Relaxed structures: HfOS

In HfOS, every Hf atom was replaced by Zr or Sn. Each began in the structure of HfOS, and the atoms and the lattice relaxed within its symmetry.

HfOS (P213), relaxed in PBEsol (GPAW):
{"group": "P2_13", "cell": {"a": 5.653}, "sites": [["Hf", "4a", 0.1807, 0.6807, 0.8193], ["O", "4a", 0.0938, 0.4062, 0.5938], ["S", "4a", 0.0821, 0.9179, 0.4179]]}

ZrOS (P213), relaxed in PBEsol (GPAW) (doubtful):
{"group": "P2_13", "cell": {"a": 5.668}, "sites": [["O", "4a", 0.0943, 0.4057, 0.5943], ["S", "4a", 0.0839, 0.9161, 0.4161], ["Zr", "4a", 0.1784, 0.6784, 0.8216]]}

SnOS (P213), relaxed in PBEsol (GPAW) (doubtful):
{"group": "P2_13", "cell": {"a": 5.719}, "sites": [["O", "4a", 0.0977, 0.4023, 0.5977], ["S", "4a", 0.078, 0.922, 0.422], ["Sn", "4a", 0.1895, 0.6895, 0.8105]]}
